Relaxed structures: NaLiAl2Se4

In NaLiAl2Se4, every Al atom was replaced by Ga or In. Each began in the structure of NaLiAl2Se4, and the atoms and the lattice relaxed within its symmetry.

NaLiGa2Se4 (C2221), held on the lattice of NaLiAl2Se4, relaxed in PBEsol:
{"group": "C222_1", "cell": {"a": 9.136, "b": 9.609, "c": 9.165}, "sites": [["Ga", "4a", 0.1772, 0, 0.5], ["Ga", "4b", 0, 0.3157, 0.25], ["Li", "4a", 0.1863, 0, 0], ["Na", "4b", 0, 0.3057, 0.75], ["Se", "8c", 0.0057, 0.1907, 0.4728], ["Se", "8c", 0.2102, 0.4688, 0.235]]}
